Relaxed structures: Li2ZnSnS4

In Li2ZnSnS4, one Li atom in 8 (site 1 of 2) was replaced by Na, Cd or Pb. All runs used one cell of 32 atoms, in which the atoms and the lattice relaxed.

Li2ZnSnS4 (Pc), relaxed in r2SCAN:
{"group": "Pc", "cell": {"a": 6.393, "b": 6.732, "c": 10.212, "beta": 128.73}, "sites": [["Li", "2a", 0.0001, 0.1633, 0.998], ["Li", "2a", 0.747, 0.3345, 0.2445], ["S", "2a", 0.134, 0.3446, 0.2493], ["S", "2a", 0.3739, 0.1658, 0.9893], ["S", "2a", 0.6167, 0.3271, 0.745], ["S", "2a", 0.884, 0.1799, 0.5016], ["Sn", "2a", 0.501, 0.1724, 0.4956], ["Zn", "2a", 0.2524, 0.3263, 0.7474]]}

Li2ZnSnS4 (Pc), relaxed in HISS:
{"group": "Pc", "cell": {"a": 6.364, "b": 6.711, "c": 10.172, "beta": 128.68}, "sites": [["Li", "2a", 0.747, 0.3338, 0.2445], ["Li", "2a", 0.9997, 0.1634, 0.9978], ["S", "2a", 0.1365, 0.3429, 0.251], ["S", "2a", 0.375, 0.1633, 0.9897], ["S", "2a", 0.6165, 0.3266, 0.7433], ["S", "2a", 0.8813, 0.1795, 0.5014], ["Sn", "2a", 0.501, 0.1724, 0.4956], ["Zn", "2a", 0.2522, 0.3265, 0.7474]]}

Na substituting for Li (site 1 of 2) in Li2ZnSnS4 (Pc), 1 in 8, relaxed in r2SCAN:
32
Lattice="-6.4235 6.7505 0.0068 6.425 6.7519 -0.0052 6.4181 -0.0003 -8.0948" pbc="T T T"
S 5.689 12.222 -8.065
Li 3.281 2.261 -6.092
S 5.739 2.297 -6.113
S 2.369 4.537 -6.116
Zn 6.455 4.532 -6.095
S 8.803 4.576 -6.131
Li 3.145 9.01 -6.086
Zn 6.453 11.335 -6.045
S 5.568 9.181 -5.886
S 5.68 5.64 -4.174
Li 3.218 5.636 -4.061
S -0.741 5.661 -4.113
Sn 0.038 7.935 -4.105
Sn 6.444 7.921 -4.052
Li 3.221 12.398 -4.064
S 2.431 1.219 -4.041
S 2.451 7.962 -4.005
S -0.891 9.089 -2.236
Zn 3.203 2.208 -2.081
Li 0.01 4.46 -2.088
Zn 3.283 8.945 -2.053
Li 0.027 11.303 -2.108
S 2.464 4.441 -2.002
S 5.63 8.915 -2.031
S 2.468 11.154 -2.033
S -3.89 7.848 -0.106
S 2.624 7.883 -0.076
Li 0.053 1.055 -0.017
S -0.803 5.363 -0.003
Sn -3.198 5.534 -0.041
Sn 3.281 5.575 -0.035
Na -0.058 7.936 0

Na substituting for Li (site 1 of 2) in Li2ZnSnS4 (Pc), 1 in 8, relaxed in PBEsol:
32
Lattice="-6.3792 6.7066 0.007 6.3835 6.7107 -0.0065 6.3763 0.0018 -8.0575" pbc="T T T"
Na 6.315 7.889 -8.052
S 5.675 12.138 -8.032
Li 3.27 2.249 -6.061
S 5.704 2.287 -6.1
S 2.355 4.5 -6.074
Zn 6.416 4.507 -6.067
S 8.747 4.548 -6.089
Li 3.107 8.952 -6.062
Zn 6.415 11.267 -6.017
S 5.509 9.139 -5.858
S 5.636 5.59 -4.157
S -0.741 5.613 -4.093
Sn 0.04 7.887 -4.083
S 2.43 1.215 -4.028
Li 3.195 5.601 -4.04
S 2.456 7.912 -3.988
Sn 6.399 7.873 -4.034
Li 3.201 12.324 -4.043
S -0.888 9.053 -2.22
Zn 3.178 2.195 -2.074
Li 0.009 4.429 -2.089
Li 0.033 11.244 -2.106
S 2.44 4.412 -2.004
Zn 3.268 8.888 -2.045
S 5.598 8.863 -2.004
S 2.449 11.078 -2.04
S -3.869 7.81 -0.109
S 2.614 7.853 -0.072
Li 0.055 1.037 -0.013
S -0.782 5.313 -0.011
Sn -3.178 5.494 -0.042
Sn 3.262 5.542 -0.035

Na substituting for Li (site 1 of 2) in Li2ZnSnS4 (Pc), 1 in 8, relaxed in r2SCAN+rVV10:
32
Lattice="-6.391 6.7165 0.0069 6.3925 6.7179 -0.0052 6.3857 -0.0004 -8.0474" pbc="T T T"
Na 6.322 7.9 -8.045
S 5.669 12.165 -8.023
Li 3.266 2.248 -6.056
S 5.704 2.279 -6.087
S 2.362 4.506 -6.07
Zn 6.423 4.506 -6.059
S 8.764 4.547 -6.086
Li 3.124 8.961 -6.052
Zn 6.422 11.276 -6.009
S 5.527 9.135 -5.854
S -0.746 5.625 -4.082
S 5.642 5.602 -4.145
Sn 0.039 7.891 -4.079
S 2.427 1.207 -4.025
Li 3.201 5.604 -4.036
S 2.448 7.915 -3.987
Sn 6.412 7.877 -4.028
Li 3.205 12.333 -4.039
S -0.882 9.056 -2.218
Zn 3.186 2.201 -2.071
Li 0.01 4.438 -2.08
Li 0.03 11.254 -2.097
S 2.443 4.424 -2
Zn 3.269 8.903 -2.042
S 5.608 8.874 -2.007
S 2.45 11.102 -2.032
S -3.875 7.817 -0.1
S 2.601 7.854 -0.069
Li 0.058 1.048 -0.015
S -0.789 5.339 -0.01
Sn -3.18 5.508 -0.04
Sn 3.264 5.552 -0.035

Na substituting for Li (site 1 of 2) in Li2ZnSnS4 (Pc), 1 in 8, relaxed in HISS:
32
Lattice="-6.3974 6.7283 0.0056 6.3972 6.7281 -0.0044 6.39 -0.0008 -8.0693" pbc="T T T"
S 5.648 12.179 -8.042
Li 3.266 2.248 -6.072
S 5.718 2.279 -6.082
S 2.366 4.524 -6.112
Zn 6.424 4.518 -6.079
S 8.775 4.562 -6.127
Li 3.131 8.974 -6.066
Zn 6.421 11.294 -6.025
S 5.548 9.138 -5.854
S 5.659 5.637 -4.159
Li 3.202 5.617 -4.05
S -0.735 5.66 -4.099
Sn 0.035 7.909 -4.095
Li 3.203 12.354 -4.053
S 2.403 1.212 -4.029
S 2.421 7.932 -3.994
Sn 6.415 7.894 -4.037
S -0.88 9.054 -2.245
Zn 3.187 2.199 -2.074
Li 0.009 4.452 -2.078
Li 0.023 11.267 -2.104
S 2.459 4.435 -1.982
Zn 3.266 8.915 -2.046
S 5.613 8.882 -2.038
S 2.459 11.126 -2.011
S -3.872 7.803 -0.104
S 2.625 7.838 -0.072
Li 0.048 1.052 -0.019
S -0.817 5.352 -0.005
Sn -3.187 5.516 -0.04
Sn 3.269 5.553 -0.034
Na -0.052 7.917 -0.003

Na substituting for Li (site 1 of 2) in Li2ZnSnS4 (Pc), 1 in 8, relaxed in HSE06:
32
Lattice="-6.4315 6.767 0.0056 6.4329 6.7684 -0.0037 6.4244 -0.0004 -8.1023" pbc="T T T"
S 5.686 12.254 -8.08
Li 3.285 2.264 -6.097
S 5.744 2.293 -6.113
S 2.382 4.546 -6.128
Zn 6.459 4.544 -6.102
S 8.825 4.585 -6.143
Li 3.15 9.03 -6.089
Zn 6.458 11.362 -6.049
S 5.575 9.192 -5.886
S 5.686 5.667 -4.168
S 2.422 1.218 -4.052
S -0.743 5.688 -4.11
Li 3.221 5.658 -4.067
Sn 6.45 7.941 -4.053
Sn 0.035 7.954 -4.111
Li 3.223 12.434 -4.07
S 2.441 7.978 -4.016
S -0.883 9.11 -2.244
Zn 3.203 2.212 -2.081
Li 0.012 4.474 -2.087
Zn 3.285 8.968 -2.055
Li 0.026 11.33 -2.112
S 2.469 4.464 -1.998
S 5.648 8.941 -2.038
S 2.469 11.193 -2.028
S -3.9 7.853 -0.098
S 2.638 7.889 -0.066
Li 0.048 1.053 -0.019
S -0.817 5.382 -0.011
Sn -3.205 5.548 -0.041
Sn 3.288 5.587 -0.034
Na -0.049 7.953 -0.002

Cd substituting for Li (site 1 of 2) in Li2ZnSnS4 (Pc), 1 in 8, relaxed in r2SCAN:
32
Lattice="-6.4342 6.7945 0.0101 6.4359 6.7962 -0.0096 6.4337 0.0006 -8.0165" pbc="T T T"
S 5.68 5.512 -8.004
S 5.724 12.371 -8.001
S 5.7 2.351 -6.06
Li 3.26 2.301 -6.005
S 2.377 4.556 -6.007
Zn 6.5 4.554 -6.006
S 8.827 4.573 -6.006
Li 3.17 9.072 -6.029
S 5.64 9.189 -5.97
Zn 6.486 11.418 -6.027
S -0.752 5.669 -4.089
S 5.673 5.662 -4.12
Sn 0.047 7.958 -4.082
S 2.464 1.196 -3.991
Li 3.233 5.673 -4.025
Sn 6.468 7.948 -4.002
S 2.479 7.98 -3.977
Li 3.243 12.485 -4.024
S 2.465 4.446 -2.058
Li 0.032 4.497 -2.079
Zn 3.264 9.05 -2.068
S -0.875 9.077 -2.091
S 2.458 11.238 -2.071
Li 0.025 11.356 -2.066
Zn 3.176 2.224 -2.032
S 5.603 9.021 -2.011
S -3.939 7.93 -0.076
S 2.569 7.956 -0.082
Li 0.038 1.104 -0.015
Sn -3.246 5.592 -0.039
Sn 3.272 5.566 -0.038
Cd 0.03 7.934 -0.011

Cd substituting for Li (site 1 of 2) in Li2ZnSnS4 (Pc), 1 in 8, relaxed in PBEsol:
32
Lattice="-6.3859 6.7514 0.0089 6.3879 6.7533 -0.0125 6.3866 0.003 -7.9651" pbc="T T T"
S 5.652 5.477 -7.96
S 5.694 12.297 -7.96
Li 3.236 2.29 -5.967
S 5.651 2.345 -6.042
S 2.36 4.525 -5.955
Zn 6.45 4.53 -5.97
S 8.763 4.542 -5.955
Li 3.145 9.015 -5.999
S 5.59 9.137 -5.953
Zn 6.436 11.343 -5.996
S -0.753 5.618 -4.064
S 5.624 5.611 -4.091
Sn 0.046 7.91 -4.058
S 2.466 1.192 -3.97
Li 3.211 5.645 -3.998
S 2.483 7.933 -3.96
Sn 6.418 7.901 -3.977
Li 3.221 12.415 -3.997
S 2.443 4.415 -2.057
Li 0.032 4.472 -2.073
S -0.869 9.029 -2.06
Zn 3.241 8.991 -2.056
S 2.435 11.164 -2.074
Li 0.024 11.284 -2.056
Zn 3.157 2.207 -2.017
S 5.562 8.976 -1.978
S -3.922 7.889 -0.075
S 2.548 7.916 -0.08
Li 0.034 1.092 -0.013
Sn 3.244 5.53 -0.039
Sn -3.224 5.557 -0.039
Cd 0.03 7.875 -0.012

Cd substituting for Li (site 1 of 2) in Li2ZnSnS4 (Pc), 1 in 8, relaxed in r2SCAN+rVV10:
32
Lattice="-6.4054 6.772 0.0144 6.4057 6.7723 0.0015 6.4 -0.0092 -7.9509" pbc="T T T"
S 5.622 5.48 -7.924
Li 3.229 2.286 -5.958
S 5.656 2.319 -5.989
Li 3.147 9.036 -5.95
Zn 6.497 11.386 -5.974
S 2.415 4.544 -5.931
Zn 6.469 4.523 -5.923
S 8.756 4.498 -5.888
S 5.608 9.164 -5.879
S -0.754 5.656 -4.053
S 5.614 5.655 -4.06
S 2.43 1.145 -3.99
Li 3.202 5.655 -3.958
Sn 0.047 7.914 -4.04
Sn 6.434 7.905 -3.961
Li 3.229 12.426 -4.008
S 2.447 7.944 -3.92
Zn 3.135 2.224 -2.059
S 2.394 4.386 -2.115
Li 0.013 4.471 -2.061
S -0.879 9.051 -2.102
S 2.481 11.235 -2.054
Zn 3.221 9.025 -2.011
S 5.571 8.975 -1.999
Li 0.06 11.317 -2.044
S -3.882 7.915 -0.066
Li 0.065 1.086 -0.011
Sn 3.271 5.539 -0.04
Sn -3.247 5.585 -0.029
Cd 0.016 7.915 -0.003
S 2.521 8.009 -0.047
S -0.597 12.32 0.009

Pb substituting for Li (site 1 of 2) in Li2ZnSnS4 (Pc), 1 in 8, spin-polarized, relaxed in r2SCAN:
32
Lattice="-6.4517 6.8446 -0.0025 6.4088 6.8043 0.0343 6.3924 -0.0392 -8.1677" pbc="T T T"
S 5.586 5.336 -8.153
Pb 6.108 8.143 -8.147
S 5.825 12.224 -8.099
S 5.737 2.265 -6.231
Li 3.244 2.264 -6.141
Zn 6.469 4.515 -6.105
S 2.415 4.573 -6.127
S 8.767 4.561 -6.131
Li 3.048 9.123 -6.063
Zn 6.49 11.488 -6.035
S 5.47 9.381 -5.645
S 5.624 5.672 -4.209
S -0.765 5.753 -4.161
Sn 0.016 8.013 -4.225
S 2.389 1.141 -4.093
Li 3.178 12.488 -4.142
Li 3.161 5.66 -4.031
Sn 6.394 7.936 -3.961
S 2.414 8.025 -3.984
S -0.987 9.317 -2.482
Zn 3.113 2.235 -2.18
Li -0.063 4.415 -2.133
S 2.335 4.385 -2.11
S 2.505 11.293 -2.055
Li 0.065 11.484 -2.141
Zn 3.193 9.042 -2.008
S 5.555 8.877 -1.919
Sn 3.301 5.603 -0.074
S -3.766 7.944 -0.117
Li 0.154 0.975 0.002
Sn -3.242 5.573 -0.041
S 2.451 8.085 -0.021

Pb substituting for Li (site 1 of 2) in Li2ZnSnS4 (Pc), 1 in 8, spin-polarized, relaxed in PBEsol:
32
Lattice="-6.3738 6.7798 0.0087 6.3621 6.7688 0.0125 6.3513 -0.0182 -8.1407" pbc="T T T"
S 5.554 5.28 -8.126
S 5.856 12.208 -8.09
S 5.692 2.274 -6.225
Li 3.23 2.232 -6.135
S 2.418 4.52 -6.074
Zn 6.414 4.505 -6.077
S 8.698 4.552 -6.07
Li 3.031 9.062 -6.055
Zn 6.47 11.42 -6.035
S 5.429 9.341 -5.674
S 5.576 5.638 -4.197
Sn 0.045 7.958 -4.205
S 2.4 1.153 -4.084
S -0.742 5.696 -4.145
Li 3.185 12.415 -4.109
Li 3.148 5.633 -4.021
Sn 6.356 7.904 -3.976
S 2.448 7.967 -3.991
S -0.946 9.269 -2.454
Zn 3.095 2.245 -2.18
Li -0.055 4.4 -2.134
S 2.334 4.394 -2.106
S 2.501 11.195 -2.086
Li 0.097 11.416 -2.139
Zn 3.199 8.968 -2.023
S 5.541 8.853 -1.927
S -3.687 7.911 -0.117
S 2.468 7.979 -0.058
Li 0.186 1.009 0.001
Sn -3.243 5.513 -0.033
Sn 3.296 5.538 -0.048
Pb -0.283 8.073 0.007

Pb substituting for Li (site 1 of 2) in Li2ZnSnS4 (Pc), 1 in 8, spin-polarized, relaxed in r2SCAN+rVV10:
32
Lattice="-6.4187 6.8094 -0.0061 6.3677 6.7615 0.0374 6.3512 -0.0428 -8.1159" pbc="T T T"
Li 6.515 0.912 -8.111
Pb 6.042 8.123 -8.092
S 5.797 12.134 -8.053
S 5.699 2.24 -6.212
Li 3.229 2.244 -6.1
S 2.405 4.535 -6.074
Zn 6.427 4.484 -6.074
S 8.719 4.528 -6.095
Li 3.011 9.061 -6.034
Zn 6.448 11.41 -5.985
S 5.405 9.331 -5.586
S 5.579 5.623 -4.179
Sn 0.009 7.966 -4.204
S 2.383 1.127 -4.075
S -0.777 5.714 -4.126
Li 3.15 12.412 -4.123
Li 3.138 5.625 -4.001
S 2.404 7.971 -3.964
Sn 6.351 7.881 -3.927
S -0.99 9.288 -2.479
Zn 3.091 2.224 -2.167
Li -0.083 4.388 -2.123
S 2.303 4.364 -2.098
S 2.487 11.23 -2.056
Li 0.069 11.426 -2.138
Zn 3.17 8.986 -1.993
S 5.522 8.816 -1.881
Sn 3.285 5.58 -0.081
S -3.752 7.91 -0.112
S -0.793 5.361 0.005
Sn -3.227 5.542 -0.041
S 2.416 8.049 -0.009

Pb substituting for Li (site 1 of 2) in Li2ZnSnS4 (Pc), 1 in 8, spin-polarized, relaxed in HISS:
32
Lattice="-6.4294 6.8348 -0.0094 6.3616 6.771 0.0448 6.3468 -0.0531 -8.1436" pbc="T T T"
S 5.538 5.345 -8.131
Pb 6.034 8.146 -8.119
S 5.728 12.131 -8.071
S 5.704 2.233 -6.209
Li 3.208 2.257 -6.125
Zn 6.425 4.489 -6.097
S 8.726 4.534 -6.149
S 2.396 4.568 -6.132
Li 3.015 9.086 -6.046
Zn 6.422 11.429 -6.002
S 5.425 9.317 -5.592
S 5.589 5.648 -4.189
Sn -0.003 7.987 -4.226
S 2.354 1.129 -4.081
S -0.769 5.748 -4.149
Li 3.132 12.44 -4.141
Li 3.128 5.631 -4.013
S 2.367 7.999 -3.975
Sn 6.338 7.891 -3.928
S -0.986 9.274 -2.498
Zn 3.095 2.208 -2.17
Li -0.067 4.398 -2.116
S 2.326 4.36 -2.075
Li 0.041 11.442 -2.136
Zn 3.144 9.015 -1.992
S 2.48 11.274 -2.024
S 5.507 8.819 -1.904
Sn 3.27 5.604 -0.086
S -3.769 7.899 -0.117
Li 0.135 0.942 0.001
Sn -3.217 5.567 -0.045
S 2.381 8.077 -0.006

Pb substituting for Li (site 1 of 2) in Li2ZnSnS4 (Pc), 1 in 8, spin-polarized, relaxed in HSE06:
32
Lattice="-6.454 6.8594 -0.0027 6.4159 6.8236 0.0313 6.3989 -0.0351 -8.1872" pbc="T T T"
S 5.586 5.352 -8.177
S 5.824 12.281 -8.128
Li 3.24 2.272 -6.164
S 5.737 2.263 -6.239
S 2.428 4.589 -6.157
Zn 6.475 4.526 -6.11
S 8.784 4.57 -6.136
Li 3.062 9.148 -6.07
Zn 6.494 11.524 -6.058
S 5.489 9.386 -5.675
S 5.63 5.705 -4.205
S -0.763 5.777 -4.166
Sn 0.016 8.032 -4.24
S 2.382 1.146 -4.112
Li 3.181 12.528 -4.149
Li 3.164 5.678 -4.045
S 2.408 8.042 -4.008
Sn 6.401 7.963 -3.975
S -0.966 9.329 -2.489
Zn 3.116 2.241 -2.188
Li -0.044 4.432 -2.138
S 2.353 4.409 -2.111
Li 0.061 11.515 -2.14
Zn 3.196 9.069 -2.019
S 2.505 11.337 -2.048
S 5.576 8.917 -1.942
Sn 3.301 5.61 -0.063
S -3.766 7.948 -0.11
Li 0.146 0.984 -0.004
Sn -3.24 5.589 -0.041
S 2.459 8.088 -0.025
Pb -0.273 8.183 0.01
